Relaxed structures: Ti12AgIn3

In Ti12AgIn3, one In atom in 6 (site 2 of 2) was replaced by Si, Cd or Pb. All runs used one cell of 32 atoms, in which the atoms and the lattice relaxed.

Si substituting for In (site 2 of 2) in Ti12AgIn3 (P4/mmm), 1 in 6, relaxed in r2SCAN:
{"group": "I4mm", "cell": {"a": 5.827, "c": 32.684}, "sites": [["Ag", "2a", 0, 0, 0.5035], ["Ag", "2a", 0, 0, 0], ["In", "2a", 0, 0, 0.25], ["In", "2a", 0, 0, 0.3757], ["In", "2a", 0, 0, 0.6237], ["In", "2a", 0, 0, 0.7464], ["In", "2a", 0, 0, 0.8772], ["Si", "2a", 0, 0, 0.1232], ["Ti", "4b", 0, 0.5, 0.0019], ["Ti", "4b", 0, 0.5, 0.1234], ["Ti", "4b", 0, 0.5, 0.2481], ["Ti", "4b", 0, 0.5, 0.377], ["Ti", "8c", 0.2385, 0.2385, 0.1838], ["Ti", "8c", 0.2399, 0.2399, 0.0642], ["Ti", "8c", 0.2452, 0.2452, 0.812], ["Ti", "8c", 0.2461, 0.2461, 0.44]]}

Si substituting for In (site 2 of 2) in Ti12AgIn3 (P4/mmm), 1 in 6, relaxed in PBEsol:
{"group": "I4mm", "cell": {"a": 5.774, "c": 32.296}, "sites": [["Ag", "2a", 0, 0, 0.5039], ["Ag", "2a", 0, 0, 0.9997], ["In", "2a", 0, 0, 0.2502], ["In", "2a", 0, 0, 0.3752], ["In", "2a", 0, 0, 0.6237], ["In", "2a", 0, 0, 0.7462], ["In", "2a", 0, 0, 0.8776], ["Si", "2a", 0, 0, 0.1232], ["Ti", "4b", 0, 0.5, 0.0018], ["Ti", "4b", 0, 0.5, 0.1234], ["Ti", "4b", 0, 0.5, 0.2482], ["Ti", "4b", 0, 0.5, 0.3769], ["Ti", "8c", 0.2384, 0.2384, 0.1837], ["Ti", "8c", 0.2399, 0.2399, 0.0642], ["Ti", "8c", 0.2441, 0.2441, 0.812], ["Ti", "8c", 0.2443, 0.2443, 0.44]]}

Cd substituting for In (site 2 of 2) in Ti12AgIn3 (P4/mmm), 1 in 6, relaxed in r2SCAN:
{"group": "I4mm", "cell": {"a": 5.842, "c": 33.084}, "sites": [["Ag", "2a", 0, 0, 0.0002], ["Ag", "2a", 0, 0, 0.5002], ["Cd", "2a", 0, 0, 0.1237], ["In", "2a", 0, 0, 0.2496], ["In", "2a", 0, 0, 0.3765], ["In", "2a", 0, 0, 0.6235], ["In", "2a", 0, 0, 0.7499], ["In", "2a", 0, 0, 0.8764], ["Ti", "4b", 0, 0.5, 0.0004], ["Ti", "4b", 0, 0.5, 0.123], ["Ti", "4b", 0, 0.5, 0.2496], ["Ti", "4b", 0, 0.5, 0.3768], ["Ti", "8c", 0.2488, 0.2488, 0.6869], ["Ti", "8c", 0.2496, 0.2496, 0.3129], ["Ti", "8c", 0.2497, 0.2497, 0.0611], ["Ti", "8c", 0.25, 0.25, 0.9391]]}

Cd substituting for In (site 2 of 2) in Ti12AgIn3 (P4/mmm), 1 in 6, relaxed in PBEsol:
{"group": "I4mm", "cell": {"a": 5.782, "c": 32.721}, "sites": [["Ag", "2a", 0, 0, 0.0001], ["Ag", "2a", 0, 0, 0.5002], ["Cd", "2a", 0, 0, 0.1238], ["In", "2a", 0, 0, 0.2496], ["In", "2a", 0, 0, 0.3764], ["In", "2a", 0, 0, 0.6236], ["In", "2a", 0, 0, 0.75], ["In", "2a", 0, 0, 0.8764], ["Ti", "4b", 0, 0.5, 0.0003], ["Ti", "4b", 0, 0.5, 0.1231], ["Ti", "4b", 0, 0.5, 0.2497], ["Ti", "4b", 0, 0.5, 0.3768], ["Ti", "8c", 0.2491, 0.2491, 0.687], ["Ti", "8c", 0.2495, 0.2495, 0.0611], ["Ti", "8c", 0.2495, 0.2495, 0.3129], ["Ti", "8c", 0.25, 0.25, 0.4391]]}

Pb substituting for In (site 2 of 2) in Ti12AgIn3 (P4/mmm), 1 in 6, relaxed in r2SCAN:
{"group": "I4mm", "cell": {"a": 5.856, "c": 33.094}, "sites": [["Ag", "2a", 0, 0, 0.0001], ["Ag", "2a", 0, 0, 0.4993], ["In", "2a", 0, 0, 0.2502], ["In", "2a", 0, 0, 0.3766], ["In", "2a", 0, 0, 0.6236], ["In", "2a", 0, 0, 0.7504], ["In", "2a", 0, 0, 0.8764], ["Pb", "2a", 0, 0, 0.1233], ["Ti", "4b", 0, 0.5, 0.1229], ["Ti", "4b", 0, 0.5, 0.2503], ["Ti", "4b", 0, 0.5, 0.3771], ["Ti", "4b", 0, 0.5, 0.4997], ["Ti", "8c", 0.2473, 0.2473, 0.5605], ["Ti", "8c", 0.2487, 0.2487, 0.6874], ["Ti", "8c", 0.2491, 0.2491, 0.939], ["Ti", "8c", 0.2495, 0.2495, 0.3131]]}

Pb substituting for In (site 2 of 2) in Ti12AgIn3 (P4/mmm), 1 in 6, relaxed in PBEsol:
{"group": "I4mm", "cell": {"a": 5.798, "c": 32.732}, "sites": [["Ag", "2a", 0, 0, 0.0002], ["Ag", "2a", 0, 0, 0.4992], ["In", "2a", 0, 0, 0.2501], ["In", "2a", 0, 0, 0.3767], ["In", "2a", 0, 0, 0.6236], ["In", "2a", 0, 0, 0.7505], ["In", "2a", 0, 0, 0.8762], ["Pb", "2a", 0, 0, 0.1234], ["Ti", "4b", 0, 0.5, 0.1231], ["Ti", "4b", 0, 0.5, 0.2503], ["Ti", "4b", 0, 0.5, 0.377], ["Ti", "4b", 0, 0.5, 0.4997], ["Ti", "8c", 0.2473, 0.2473, 0.5604], ["Ti", "8c", 0.2485, 0.2485, 0.6874], ["Ti", "8c", 0.2486, 0.2486, 0.9391], ["Ti", "8c", 0.2492, 0.2492, 0.3131]]}
